Relaxed structures from a DFT study of Bi on In's site in ZnInGaO4 (R3m)

They can include metastable forms and reference structures, such as a clean host or a free molecule. Learned potentials proposed many of the starting structures, and made any amorphous part.

A periodic cell (BiGa9In8O36Zn9, charge +2), relaxed in r2SCAN:
63
Lattice="-4.966 -8.6013 0 4.966 -8.6013 0 -1.6553 -4.7785 8.5883" pbc="T T T"
Zn -3.298 -5.74 0.049
Zn -1.643 -2.875 0.049
Zn -0.002 -11.468 0.068
O -0.001 -15.295 0.511
O -1.664 -12.436 0.544
O -3.313 -9.558 0.525
O 3.314 -9.554 0.51
O 0.005 -9.544 0.545
O 1.668 -12.432 0.55
O -1.652 -6.691 0.568
O 1.658 -6.693 0.555
O 0.003 -3.828 0.567
O 0 -17.2 2.518
Ga -0.003 -15.297 2.455
O -1.635 -14.344 2.532
O 1.638 -14.345 2.532
Ga -1.652 -12.424 2.512
Ga 1.655 -12.422 2.522
O 0.004 -11.47 2.471
O -3.304 -11.45 2.538
O 3.312 -11.447 2.527
Ga -3.314 -9.554 2.458
Ga 0.002 -9.559 2.512
Ga 3.315 -9.549 2.454
O -1.667 -8.614 2.538
O 1.673 -8.613 2.534
Ga -1.656 -6.697 2.538
Ga 1.664 -6.694 2.524
Ga 0.007 -3.818 2.537
O 0.004 -5.736 2.556
O -1.602 -18.131 4.489
O 0.002 -15.352 4.49
O -3.28 -15.308 4.498
O -4.963 -12.393 4.5
O -1.638 -12.418 4.465
O 1.645 -12.416 4.465
O 0.003 -9.575 4.464
O -3.357 -9.528 4.491
O -1.68 -6.708 4.501
Bi -0.002 -17.205 5.545
In -1.676 -14.296 5.538
In 1.676 -14.298 5.534
In -3.282 -11.505 5.535
In -0.004 -11.465 5.55
In 3.289 -11.502 5.535
In -1.606 -8.608 5.537
In 1.611 -8.602 5.536
In 0.004 -5.736 5.529
O -1.601 -16.278 6.625
O -3.318 -13.379 6.609
O 0 -13.402 6.577
O -4.964 -10.452 6.619
O -1.68 -10.499 6.597
O 1.675 -10.5 6.578
O -3.363 -7.677 6.617
O -0.002 -7.638 6.608
O -1.65 -4.78 6.59
Zn -1.648 -4.783 8.544
Zn -3.306 -13.376 8.577
Zn -0.005 -13.372 8.553
Zn -1.652 -10.517 8.584
Zn 1.644 -10.514 8.555
Zn -0.002 -7.655 8.576

A periodic cell (BiGa9In8O36Zn9), relaxed in r2SCAN:
63
Lattice="-4.966 -8.6013 0 4.966 -8.6013 0 -1.6553 -4.7785 8.5883" pbc="T T T"
Zn -0.021 -11.444 0.016
Zn -3.307 -5.75 0.025
Zn -1.632 -2.849 0.022
O -1.662 -12.419 0.548
O 1.65 -12.41 0.518
O 0.004 -9.535 0.547
O -1.634 -6.686 0.544
O 1.652 -6.677 0.545
O 0.017 -3.826 0.544
O -0.01 -15.314 0.562
O -3.325 -9.537 0.555
O 3.331 -9.525 0.561
Ga -0.001 -15.268 2.512
O -1.661 -14.324 2.476
O 1.668 -14.324 2.453
Ga -1.654 -12.417 2.515
Ga 1.656 -12.415 2.503
O -3.307 -11.468 2.479
O 0.004 -11.458 2.486
O 3.316 -11.471 2.456
Ga -3.295 -9.557 2.51
Ga 3.301 -9.554 2.511
Ga 0.004 -9.543 2.513
O -1.647 -8.59 2.478
O 1.653 -8.585 2.479
Ga -1.646 -6.683 2.509
Ga 1.656 -6.679 2.51
O 0.004 -5.727 2.508
Ga 0.008 -3.821 2.509
O 0.006 -17.196 2.617
O 0.002 -15.129 4.441
O -3.182 -9.623 4.447
O 3.18 -9.628 4.44
O -3.306 -15.285 4.457
O -4.966 -12.412 4.455
O -1.648 -12.414 4.462
O 1.655 -12.415 4.453
O 0.003 -9.554 4.461
O -1.66 -6.684 4.453
Bi -0.002 -17.193 5.55
In -1.674 -14.293 5.548
In 1.671 -14.296 5.541
In -3.293 -11.493 5.549
In 0.002 -11.46 5.537
In 3.292 -11.489 5.544
In -1.618 -8.591 5.548
In 1.619 -8.593 5.548
In 0.001 -5.727 5.513
O -1.792 -16.157 6.649
O -3.327 -13.378 6.605
O 0.003 -13.36 6.614
O -1.647 -10.507 6.603
O 1.648 -10.51 6.616
O -0.001 -7.619 6.605
O -1.647 -4.775 6.588
O -4.968 -10.658 6.656
O -3.177 -7.557 6.655
Zn -1.65 -4.774 8.541
Zn -4.962 -16.234 8.573
Zn -3.31 -13.372 8.573
Zn 0.006 -13.362 8.58
Zn -1.647 -10.506 8.563
Zn 1.654 -10.508 8.584

A periodic cell (BiGa9In8O36Zn9, charge +1, atomic moments summing to 0.9 μB), relaxed in r2SCAN:
63
Lattice="-4.966 -8.6013 0 4.966 -8.6013 0 -1.6553 -4.7785 8.5883" pbc="T T T"
Zn -0.015 -11.456 0.047
Zn -3.302 -5.748 0.04
Zn -1.635 -2.861 0.039
O -0.005 -15.303 0.539
O -1.667 -12.43 0.545
O 1.662 -12.422 0.528
O -3.313 -9.55 0.539
O 0.006 -9.536 0.544
O 3.322 -9.54 0.538
O 1.659 -6.688 0.546
O -1.641 -6.692 0.553
O 0.013 -3.827 0.553
Ga -0.001 -15.286 2.489
O -1.647 -14.335 2.507
O 1.655 -14.334 2.49
Ga -1.652 -12.422 2.511
Ga 1.657 -12.419 2.509
O -3.303 -11.459 2.513
O 0.005 -11.465 2.465
O 3.314 -11.46 2.49
Ga -3.305 -9.555 2.487
Ga 0.004 -9.552 2.51
Ga 3.311 -9.55 2.488
O -1.655 -8.603 2.512
O 1.664 -8.6 2.511
Ga -1.648 -6.691 2.518
Ga 1.661 -6.687 2.513
O 0.007 -5.732 2.523
Ga 0.01 -3.82 2.518
O 0.004 -17.199 2.555
O -1.685 -18.178 4.468
O -3.293 -15.295 4.473
O 0.005 -15.248 4.468
O -4.965 -12.407 4.471
O -1.637 -12.414 4.461
O 1.651 -12.415 4.457
O -3.275 -9.573 4.472
O 0.005 -9.571 4.46
O -1.666 -6.693 4.472
In -1.675 -14.296 5.536
In 1.677 -14.296 5.532
In -3.287 -11.5 5.533
In 0.004 -11.464 5.547
In 3.294 -11.499 5.535
In -1.611 -8.599 5.533
In 1.616 -8.597 5.534
In 0.005 -5.731 5.519
Bi 0.002 -17.201 5.574
O -1.711 -16.209 6.642
O -3.319 -13.377 6.601
O 0.003 -13.383 6.592
O -4.964 -10.576 6.641
O -1.661 -10.503 6.596
O 1.665 -10.504 6.593
O -3.25 -7.606 6.641
O -0.001 -7.63 6.6
O -1.646 -4.779 6.591
Zn -1.647 -4.778 8.548
Zn -3.306 -13.374 8.568
Zn 0.003 -13.369 8.562
Zn -1.647 -10.513 8.57
Zn 1.653 -10.513 8.565
Zn 0.002 -7.644 8.567

A periodic cell (BiGa9In8O36Zn9), relaxed in r2SCAN:
63
Lattice="-4.966 -8.6013 0 4.966 -8.6013 0 -1.6553 -4.7785 8.5883" pbc="T T T"
Zn -0.039 -11.447 0.043
Zn -3.315 -5.767 0.044
Zn -1.631 -2.848 0.043
O 1.647 -12.419 0.517
O -0.025 -15.307 0.57
O -1.682 -12.433 0.562
O -3.323 -9.552 0.557
O -0.007 -9.531 0.561
O 3.311 -9.529 0.569
O -1.643 -6.702 0.558
O 1.651 -6.689 0.551
O 0.015 -3.83 0.559
Ga -0.008 -15.282 2.524
O -1.666 -14.332 2.51
O 1.657 -14.329 2.469
Ga -1.665 -12.424 2.522
Ga 1.65 -12.42 2.508
O -3.314 -11.466 2.512
O -0.004 -11.465 2.469
O 3.307 -11.471 2.47
Ga -3.308 -9.558 2.521
Ga 3.3 -9.552 2.523
Ga -0.004 -9.547 2.521
O -1.659 -8.598 2.51
O 1.648 -8.592 2.51
Ga -1.651 -6.689 2.519
Ga 1.649 -6.685 2.515
O -0.001 -5.733 2.502
Ga 0.002 -3.826 2.519
O 0 -17.201 2.571
O -3.324 -15.283 4.463
O -0.002 -15.182 4.462
O -4.979 -12.423 4.46
O -1.648 -12.411 4.47
O 1.642 -12.415 4.461
O -3.238 -9.599 4.472
O -0.007 -9.569 4.467
O 3.217 -9.608 4.461
O -1.663 -6.679 4.459
In -1.685 -14.3 5.542
In 1.668 -14.301 5.545
In -3.305 -11.492 5.543
In 3.288 -11.494 5.546
In -1.629 -8.594 5.542
In 1.609 -8.594 5.541
In -0.011 -5.728 5.536
In -0.007 -11.461 5.558
Bi -0.006 -17.201 5.666
O -3.331 -13.375 6.604
O -0.007 -13.369 6.614
O -1.662 -10.508 6.615
O 1.645 -10.51 6.615
O -0.012 -7.628 6.604
O -1.661 -4.774 6.606
O -1.837 -16.142 6.673
O -4.974 -10.701 6.678
O -3.15 -7.543 6.678
Zn -3.32 -13.38 8.567
Zn -0.005 -13.372 8.58
Zn -1.657 -10.514 8.58
Zn 1.646 -10.514 8.58
Zn -0.006 -7.64 8.568
Zn -1.659 -4.778 8.567

A periodic cell (BiGa25In24O100Zn25, charge +2), relaxed in r2SCAN:
175
Lattice="-8.2766 -4.7785 8.5883 0 9.557 8.5883 -8.2766 4.7785 -8.5883" pbc="T T T"
Ga -9.925 3.827 -6.145
Ga -6.626 3.827 -6.145
O -8.276 4.779 -6.062
Ga -8.276 6.684 -6.146
O -9.879 3.855 -4.094
O -6.673 3.854 -4.096
O -8.277 6.631 -4.096
In -13.253 1.906 -3.058
In -3.299 1.906 -3.058
In -8.277 10.526 -3.058
In -9.959 1.865 -3.036
In -6.594 1.867 -3.037
In -11.642 4.779 -3.036
Bi -8.272 4.782 -3.019
In -4.913 4.78 -3.036
In -9.958 7.694 -3.035
In -6.595 7.692 -3.036
O -11.568 2.879 -1.999
O -8.277 2.927 -1.961
O -4.984 2.879 -1.998
O -9.88 5.705 -1.959
O -6.671 5.707 -1.959
O -8.276 8.581 -1.999
Zn -11.598 2.861 -0.015
Zn -4.954 2.861 -0.014
Zn -8.276 8.616 -0.014
Zn -8.276 2.86 0.069
Zn -9.938 5.739 0.072
Zn -6.614 5.739 0.07
O -9.941 1.912 0.546
O -6.611 1.912 0.546
O -11.593 4.771 0.545
O -8.276 4.779 0.55
O -4.96 4.771 0.546
O -9.927 7.656 0.545
O -6.625 7.655 0.546
O -13.252 1.906 0.559
O -3.3 1.906 0.56
O -8.276 10.526 0.56
Ga -11.588 -0.959 2.519
Ga -8.276 -0.957 2.52
Ga -4.963 -0.959 2.519
O -13.264 -0.011 2.537
O -9.936 0.001 2.501
O -6.615 0.001 2.501
O -3.286 -0.011 2.537
Ga -13.252 1.905 2.529
Ga -9.938 1.908 2.528
Ga -6.613 1.908 2.528
Ga -3.298 1.905 2.53
O -14.918 2.853 2.536
O -11.602 2.858 2.517
O -8.275 2.864 2.489
O -4.949 2.858 2.517
O -1.633 2.853 2.537
Ga -14.901 4.779 2.519
Ga -11.593 4.775 2.528
Ga -8.276 4.779 2.537
Ga -4.958 4.775 2.529
Ga -1.65 4.779 2.519
O -13.244 5.73 2.5
O -9.933 5.736 2.487
O -6.617 5.736 2.49
O -3.307 5.73 2.501
Ga -13.243 7.647 2.52
Ga -3.308 7.647 2.52
Ga -9.93 7.654 2.528
Ga -6.62 7.654 2.528
O -11.583 8.606 2.5
O -8.275 8.62 2.517
O -4.968 8.606 2.501
Ga -11.588 10.517 2.519
Ga -8.275 10.526 2.529
Ga -4.963 10.517 2.519
O -9.929 11.495 2.536
O -6.622 11.495 2.537
O -11.585 -0.955 4.471
O -4.969 -0.955 4.47
O -8.276 -0.949 4.467
O -13.269 1.897 4.501
O -9.933 1.915 4.476
O -6.62 1.915 4.476
O -3.284 1.898 4.502
O -14.897 4.782 4.47
O -11.586 4.779 4.475
O -8.277 4.78 4.473
O -4.967 4.778 4.476
O -1.657 4.782 4.47
O -13.238 7.644 4.467
O -9.93 7.646 4.475
O -6.624 7.646 4.476
O -3.315 7.644 4.467
O -11.589 10.512 4.47
O -8.277 10.545 4.501
O -4.964 10.511 4.47
In -8.277 -2.865 5.519
In -9.919 0.004 5.544
In -6.633 0.005 5.545
In -13.234 5.744 5.544
In -3.319 5.744 5.545
In -14.897 8.602 5.519
In -11.59 8.591 5.544
In -4.962 8.59 5.545
In -1.656 8.603 5.519
In -11.576 2.875 5.555
In -8.276 2.87 5.557
In -4.978 2.875 5.556
In -9.931 5.735 5.558
In -6.623 5.734 5.557
In -8.277 8.589 5.555
O -9.935 -1.91 6.59
O -6.618 -1.911 6.59
O -11.582 0.962 6.617
O -8.276 0.957 6.612
O -4.971 0.962 6.618
O -13.236 3.826 6.617
O -9.93 3.825 6.612
O -6.624 3.826 6.613
O -3.317 3.825 6.617
O -14.9 6.689 6.59
O -11.588 6.692 6.612
O -8.277 6.689 6.612
O -4.966 6.691 6.612
O -1.654 6.689 6.59
O -13.242 9.561 6.59
O -9.93 9.552 6.617
O -6.623 9.552 6.616
O -3.312 9.56 6.591
Zn -9.938 -1.909 8.549
Zn -6.614 -1.909 8.549
Zn -14.899 6.684 8.549
Zn -1.654 6.684 8.55
Zn -13.237 9.562 8.549
Zn -3.315 9.562 8.55
Zn -11.572 0.961 8.591
Zn -8.276 0.955 8.579
Zn -4.981 0.961 8.591
Zn -13.231 3.834 8.591
Zn -9.928 3.826 8.582
Zn -6.625 3.826 8.582
Zn -3.321 3.835 8.591
Zn -11.588 6.691 8.58
Zn -8.276 6.686 8.582
Zn -4.965 6.691 8.58
Zn -9.935 9.544 8.591
Zn -6.617 9.543 8.59
O -8.276 -2.875 9.099
O -9.928 -0.017 9.145
O -6.625 -0.017 9.145
O -11.586 2.868 9.142
O -8.276 2.862 9.14
O -4.966 2.869 9.142
O -13.255 5.747 9.145
O -9.936 5.738 9.139
O -6.617 5.738 9.14
O -3.297 5.747 9.145
O -14.906 8.607 9.1
O -11.604 8.608 9.145
O -8.276 8.602 9.142
O -4.949 8.608 9.145
O -1.647 8.607 9.1
O -8.275 0.952 11.094
Ga -8.275 2.868 11.105
O -9.931 3.823 11.09
O -6.619 3.823 11.091
Ga -9.93 5.734 11.104
Ga -6.621 5.734 11.105
O -11.589 6.692 11.093
O -8.275 6.691 11.09
O -4.962 6.692 11.093
O -9.934 5.737 13.05
O -8.277 2.866 13.05
O -6.619 5.737 13.05
O -8.277 4.78 15.157
Zn -8.276 4.779 17.1

A periodic cell (BiGa25In24O100Zn25), relaxed in r2SCAN:
175
Lattice="-8.2766 -4.7785 8.5883 0 9.557 8.5883 -8.2766 4.7785 -8.5883" pbc="T T T"
Ga -9.949 3.813 -6.058
Ga -6.606 3.814 -6.059
Ga -8.277 6.71 -6.058
O -8.277 4.779 -5.969
O -10.053 3.755 -4.121
O -6.504 3.755 -4.12
O -8.278 6.83 -4.122
In -13.253 1.907 -3.031
In -9.958 1.867 -3.026
In -6.599 1.865 -3.027
In -3.303 1.907 -3.032
In -11.64 4.782 -3.027
Bi -8.28 4.781 -3.002
In -4.915 4.782 -3.027
In -9.961 7.69 -3.027
In -6.595 7.691 -3.027
In -8.279 10.524 -3.031
O -11.605 2.86 -1.967
O -4.953 2.86 -1.967
O -8.279 8.62 -1.967
O -8.277 2.709 -1.929
O -10.074 5.816 -1.928
O -6.484 5.814 -1.929
Zn -8.277 2.84 0.026
Zn -11.595 2.864 -0.003
Zn -4.96 2.864 -0.003
Zn -9.958 5.749 0.026
Zn -6.598 5.749 0.026
Zn -8.278 8.61 -0.003
O -8.279 4.78 0.534
O -13.249 1.909 0.557
O -9.946 1.902 0.564
O -6.609 1.902 0.564
O -3.307 1.909 0.557
O -11.605 4.773 0.564
O -4.951 4.773 0.564
O -9.936 7.663 0.564
O -6.62 7.663 0.564
O -8.278 10.52 0.557
Ga -11.584 -0.956 2.527
Ga -8.277 -0.958 2.525
Ga -4.97 -0.957 2.527
O -13.233 0.005 2.5
O -9.929 -0.002 2.508
O -6.625 -0.002 2.508
O -3.322 0.006 2.5
Ga -13.239 1.914 2.526
Ga -9.934 1.91 2.528
Ga -6.619 1.91 2.528
Ga -3.315 1.914 2.527
O -14.888 2.874 2.5
O -11.584 2.869 2.51
O -8.276 2.869 2.493
O -4.969 2.869 2.512
O -1.666 2.874 2.5
Ga -14.897 4.782 2.527
Ga -11.591 4.778 2.528
Ga -8.277 4.779 2.521
Ga -4.963 4.778 2.528
Ga -1.657 4.782 2.527
O -13.242 5.738 2.508
O -9.931 5.734 2.495
O -6.623 5.733 2.493
O -3.311 5.738 2.508
Ga -13.245 7.647 2.525
Ga -9.933 7.649 2.528
Ga -6.621 7.649 2.528
Ga -3.309 7.647 2.525
O -11.591 8.599 2.508
O -8.277 8.598 2.511
O -4.963 8.6 2.508
Ga -11.59 10.51 2.527
Ga -8.277 10.508 2.526
Ga -4.964 10.51 2.527
O -9.933 11.456 2.5
O -6.621 11.457 2.5
O -11.565 -0.96 4.479
O -8.278 -0.961 4.476
O -4.992 -0.96 4.48
O -13.234 1.918 4.475
O -9.927 1.913 4.474
O -6.63 1.912 4.475
O -3.323 1.918 4.475
O -14.893 4.804 4.479
O -11.586 4.785 4.475
O -8.278 4.78 4.471
O -4.971 4.785 4.475
O -1.664 4.803 4.48
O -13.25 7.65 4.476
O -9.937 7.641 4.475
O -6.62 7.641 4.474
O -3.307 7.649 4.476
O -11.606 10.496 4.479
O -8.279 10.503 4.475
O -4.951 10.496 4.479
In -11.58 2.873 5.548
In -8.278 2.871 5.549
In -4.977 2.874 5.548
In -9.931 5.734 5.549
In -6.625 5.734 5.549
In -8.278 8.592 5.548
In -8.279 -2.87 5.551
In -9.918 -0.001 5.552
In -6.638 -0.001 5.552
In -13.238 5.75 5.552
In -3.319 5.749 5.552
In -14.903 8.604 5.55
In -11.598 8.59 5.552
In -4.959 8.59 5.552
In -1.654 8.605 5.551
O -9.925 -1.914 6.618
O -6.632 -1.914 6.618
O -11.553 0.965 6.614
O -8.279 0.961 6.613
O -5.003 0.965 6.614
O -9.929 3.827 6.61
O -6.628 3.827 6.611
O -13.22 3.851 6.613
O -3.337 3.851 6.614
O -14.898 6.701 6.618
O -11.586 6.689 6.613
O -8.278 6.685 6.61
O -4.971 6.689 6.613
O -1.658 6.701 6.618
O -9.945 9.524 6.614
O -6.612 9.523 6.614
O -13.252 9.552 6.618
O -3.305 9.552 6.618
Zn -9.931 -1.912 8.585
Zn -6.624 -1.912 8.586
Zn -11.581 0.958 8.581
Zn -8.278 0.959 8.58
Zn -4.974 0.959 8.581
Zn -13.239 3.828 8.581
Zn -9.931 3.825 8.578
Zn -6.624 3.825 8.578
Zn -3.317 3.829 8.581
Zn -14.899 6.693 8.585
Zn -11.586 6.689 8.58
Zn -8.277 6.688 8.578
Zn -4.97 6.689 8.58
Zn -1.656 6.693 8.585
Zn -13.246 9.557 8.585
Zn -9.935 9.551 8.581
Zn -6.62 9.55 8.581
Zn -3.309 9.557 8.585
O -9.928 0 9.145
O -6.628 0.001 9.145
O -11.585 2.87 9.144
O -8.278 2.869 9.145
O -4.971 2.87 9.144
O -13.242 5.739 9.145
O -9.932 5.734 9.145
O -6.624 5.734 9.145
O -3.314 5.74 9.145
O -11.591 8.598 9.145
O -8.278 8.598 9.144
O -4.964 8.598 9.145
O -8.278 -2.883 9.16
O -14.913 8.61 9.16
O -1.642 8.61 9.16
O -8.277 0.957 11.098
Ga -8.277 2.868 11.114
O -9.931 3.823 11.096
O -6.623 3.824 11.096
Ga -9.932 5.734 11.114
Ga -6.622 5.734 11.114
O -11.586 6.689 11.098
O -8.277 6.689 11.096
O -4.967 6.689 11.098
O -8.278 2.87 13.066
O -9.931 5.734 13.066
O -6.625 5.734 13.066
O -8.278 4.78 15.198
Zn -8.278 4.779 17.159

A periodic cell (BiGa25In24O100Zn25, charge +1, atomic moments summing to 0.9 μB), relaxed in r2SCAN:
175
Lattice="-8.2766 -4.7785 8.5883 0 9.557 8.5883 -8.2766 4.7785 -8.5883" pbc="T T T"
Ga -9.936 3.82 -6.095
Ga -6.617 3.82 -6.096
Ga -8.276 6.695 -6.094
O -8.276 4.778 -6.026
O -9.967 3.805 -4.11
O -6.59 3.805 -4.11
O -8.278 6.729 -4.11
In -13.255 1.906 -3.04
In -9.96 1.866 -3.034
In -6.596 1.866 -3.034
In -3.302 1.906 -3.04
In -11.642 4.779 -3.034
Bi -8.279 4.778 -3.009
In -4.914 4.779 -3.034
In -9.961 7.693 -3.033
In -6.596 7.693 -3.034
In -8.278 10.526 -3.04
O -11.585 2.871 -1.979
O -4.972 2.871 -1.98
O -8.279 8.598 -1.979
O -8.278 2.808 -1.937
O -9.985 5.765 -1.938
O -6.572 5.765 -1.938
Zn -11.598 2.862 -0.006
Zn -4.957 2.862 -0.006
Zn -8.277 8.613 -0.006
Zn -8.277 2.847 0.053
Zn -9.951 5.745 0.053
Zn -6.604 5.745 0.052
O -8.277 4.779 0.541
O -13.251 1.908 0.56
O -9.944 1.907 0.559
O -6.611 1.907 0.559
O -3.304 1.908 0.56
O -11.599 4.773 0.558
O -4.957 4.772 0.559
O -9.932 7.659 0.558
O -6.624 7.659 0.558
O -8.278 10.522 0.56
Ga -11.586 -0.958 2.524
Ga -8.277 -0.957 2.525
Ga -4.968 -0.958 2.524
O -13.248 -0.004 2.519
O -9.933 -0.001 2.508
O -6.62 -0.001 2.509
O -3.305 -0.004 2.52
Ga -13.246 1.91 2.529
Ga -9.938 1.908 2.531
Ga -6.616 1.908 2.532
Ga -3.307 1.909 2.529
O -14.903 2.865 2.519
O -11.594 2.864 2.517
O -8.276 2.867 2.494
O -4.959 2.863 2.518
O -1.649 2.864 2.519
Ga -14.9 4.782 2.524
Ga -11.593 4.776 2.531
Ga -8.277 4.778 2.533
Ga -4.96 4.775 2.532
Ga -1.654 4.781 2.524
O -13.244 5.734 2.508
O -9.932 5.734 2.492
O -6.621 5.734 2.495
O -3.309 5.734 2.508
Ga -13.244 7.646 2.525
Ga -3.31 7.646 2.525
Ga -9.932 7.652 2.531
Ga -6.622 7.652 2.531
O -11.587 8.603 2.508
O -8.277 8.608 2.517
O -4.966 8.602 2.508
Ga -11.591 10.513 2.524
Ga -8.277 10.516 2.529
Ga -4.963 10.513 2.524
O -9.932 11.474 2.519
O -6.621 11.475 2.519
O -11.579 -0.959 4.476
O -8.278 -0.955 4.476
O -4.978 -0.959 4.477
O -13.254 1.907 4.488
O -9.932 1.912 4.478
O -6.624 1.912 4.479
O -3.302 1.906 4.489
O -14.898 4.791 4.477
O -11.588 4.781 4.478
O -8.278 4.779 4.476
O -4.968 4.78 4.479
O -1.658 4.79 4.477
O -13.245 7.647 4.475
O -9.935 7.645 4.478
O -6.622 7.645 4.478
O -3.312 7.647 4.476
O -11.598 10.507 4.477
O -8.279 10.525 4.488
O -4.959 10.507 4.477
In -8.278 -2.868 5.54
In -14.901 8.603 5.54
In -1.655 8.603 5.54
In -9.922 0.001 5.551
In -6.635 0 5.551
In -11.579 2.874 5.553
In -8.278 2.87 5.556
In -4.977 2.873 5.553
In -13.239 5.746 5.551
In -9.931 5.734 5.555
In -6.625 5.734 5.555
In -3.318 5.746 5.551
In -11.596 8.592 5.551
In -8.278 8.591 5.553
In -4.962 8.592 5.551
O -9.932 -1.912 6.608
O -6.625 -1.912 6.609
O -11.574 0.962 6.617
O -8.278 0.958 6.613
O -4.982 0.962 6.617
O -13.232 3.835 6.617
O -9.932 3.825 6.613
O -6.625 3.825 6.613
O -3.324 3.834 6.618
O -14.9 6.694 6.608
O -11.588 6.69 6.613
O -8.279 6.688 6.613
O -4.969 6.69 6.614
O -1.657 6.694 6.609
O -9.937 9.542 6.617
O -6.62 9.543 6.617
O -13.247 9.557 6.608
O -3.31 9.557 6.608
Zn -9.933 -1.911 8.573
Zn -6.622 -1.911 8.573
Zn -11.577 0.959 8.588
Zn -8.278 0.957 8.581
Zn -4.978 0.959 8.588
Zn -13.236 3.831 8.587
Zn -9.93 3.825 8.582
Zn -6.626 3.825 8.582
Zn -3.32 3.832 8.588
Zn -14.899 6.69 8.573
Zn -11.587 6.69 8.581
Zn -8.278 6.687 8.582
Zn -4.968 6.69 8.581
Zn -1.656 6.69 8.573
Zn -9.936 9.547 8.587
Zn -6.619 9.547 8.588
Zn -13.243 9.559 8.572
Zn -3.311 9.558 8.572
O -8.278 -2.879 9.136
O -9.929 -0.007 9.147
O -6.627 -0.006 9.147
O -11.587 2.868 9.145
O -8.278 2.866 9.144
O -4.969 2.869 9.145
O -13.248 5.742 9.147
O -9.935 5.736 9.144
O -6.621 5.736 9.144
O -3.308 5.742 9.147
O -14.91 8.609 9.135
O -11.597 8.602 9.147
O -8.278 8.601 9.145
O -4.958 8.602 9.147
O -1.645 8.609 9.136
O -8.277 0.955 11.098
Ga -8.277 2.868 11.111
O -9.932 3.823 11.096
O -6.621 3.823 11.096
Ga -9.931 5.734 11.111
Ga -6.622 5.734 11.111
O -11.588 6.69 11.097
O -8.277 6.69 11.096
O -4.965 6.69 11.098
O -8.278 2.868 13.061
O -9.934 5.735 13.061
O -6.623 5.735 13.061
O -8.278 4.78 15.181
Zn -8.278 4.78 17.135

A periodic cell (BiGa9In8O36Zn9, charge +2), relaxed in HSE06:
63
Lattice="-4.966 -8.6013 0 4.966 -8.6013 0 -1.6553 -4.7785 8.5883" pbc="T T T"
Zn -3.297 -5.734 0.046
Zn -1.649 -2.88 0.047
Zn 0 -11.469 0.069
O 0.001 -15.293 0.511
O -3.312 -9.557 0.524
O 3.312 -9.557 0.511
O -1.664 -12.432 0.551
O 1.666 -12.432 0.565
O 0.003 -9.546 0.551
O -1.652 -6.69 0.573
O 1.657 -6.691 0.561
O 0.002 -3.827 0.572
Ga 3.319 -9.55 2.45
O 0.002 -17.203 2.509
Ga -0.001 -15.302 2.45
O -1.631 -14.347 2.543
O 1.638 -14.348 2.539
Ga -1.652 -12.426 2.514
Ga 1.654 -12.423 2.529
O 0.003 -11.469 2.485
O -3.303 -11.449 2.546
O 3.313 -11.446 2.536
Ga -3.313 -9.555 2.452
Ga 0.004 -9.558 2.513
O -1.667 -8.617 2.545
O 1.678 -8.615 2.544
Ga -1.654 -6.698 2.538
Ga 1.667 -6.696 2.527
Ga 0.008 -3.819 2.538
O 0.008 -5.738 2.566
O -1.579 -18.117 4.5
O 0.002 -15.379 4.501
O -3.28 -15.308 4.506
O -4.964 -12.394 4.505
O -1.642 -12.42 4.469
O 1.648 -12.419 4.471
O 0.003 -9.57 4.469
O -3.384 -9.514 4.501
O -1.68 -6.707 4.505
Bi -0.002 -17.204 5.543
In -1.672 -14.301 5.535
In 1.67 -14.303 5.53
In -3.285 -11.498 5.53
In -0.002 -11.466 5.542
In 3.291 -11.495 5.531
In -1.615 -8.608 5.531
In 1.618 -8.604 5.534
In 0.004 -5.736 5.53
O -1.577 -16.291 6.607
O -3.313 -13.376 6.596
O -0.001 -13.4 6.568
O -1.679 -10.498 6.582
O 1.673 -10.5 6.568
O -4.965 -10.423 6.599
O -3.388 -7.689 6.599
O -0.003 -7.643 6.596
O -1.654 -4.778 6.578
Zn -1.651 -4.782 8.541
Zn -3.306 -13.373 8.574
Zn -0.008 -13.371 8.555
Zn -1.654 -10.514 8.58
Zn 1.644 -10.511 8.556
Zn -0.003 -7.654 8.574

A periodic cell (BiGa9In8O36Zn9, charge +1, net moment 1 μB), relaxed in HSE06:
63
Lattice="-4.966 -8.6013 0 4.966 -8.6013 0 -1.6553 -4.7785 8.5883" pbc="T T T"
Zn -0.013 -11.457 0.042
Zn -3.303 -5.747 0.036
Zn -1.637 -2.861 0.035
O -0.006 -15.301 0.54
O 1.661 -12.423 0.533
O -3.315 -9.55 0.541
O 3.32 -9.54 0.54
O -1.665 -12.428 0.55
O 0.003 -9.54 0.55
O -1.643 -6.691 0.56
O 1.657 -6.687 0.552
O 0.011 -3.826 0.56
Ga 0 -15.288 2.485
O -1.645 -14.336 2.515
O 1.656 -14.335 2.496
Ga -1.652 -12.423 2.512
Ga 1.658 -12.42 2.51
O -3.303 -11.459 2.519
O 0.006 -11.466 2.477
O 3.315 -11.46 2.496
Ga -3.302 -9.556 2.483
Ga 0.006 -9.552 2.512
Ga 3.313 -9.551 2.484
O -1.654 -8.604 2.518
O 1.667 -8.601 2.517
Ga -1.646 -6.691 2.523
Ga 1.663 -6.689 2.516
O 0.009 -5.734 2.531
Ga 0.011 -3.821 2.522
O 0.007 -17.201 2.557
O -1.67 -18.169 4.472
O -3.293 -15.295 4.479
O 0.006 -15.264 4.472
O -4.964 -12.406 4.477
O -1.64 -12.416 4.465
O 1.652 -12.416 4.459
O -3.288 -9.564 4.476
O 0.005 -9.567 4.465
O -1.665 -6.693 4.477
In -1.671 -14.298 5.535
In 1.675 -14.298 5.531
In -3.287 -11.496 5.532
In 0.003 -11.464 5.544
In 3.294 -11.494 5.531
In -1.614 -8.6 5.532
In 1.621 -8.598 5.533
In 0.005 -5.731 5.518
Bi 0.003 -17.2 5.566
O -1.692 -16.22 6.622
O -3.317 -13.376 6.592
O 0.003 -13.382 6.584
O -4.965 -10.554 6.622
O -1.661 -10.503 6.588
O 1.664 -10.505 6.584
O -3.269 -7.616 6.622
O 0 -7.632 6.591
O -1.648 -4.776 6.581
Zn -1.65 -4.777 8.547
Zn -3.308 -13.373 8.569
Zn -0.001 -13.369 8.563
Zn -1.65 -10.511 8.571
Zn 1.649 -10.51 8.564
Zn -0.001 -7.644 8.568
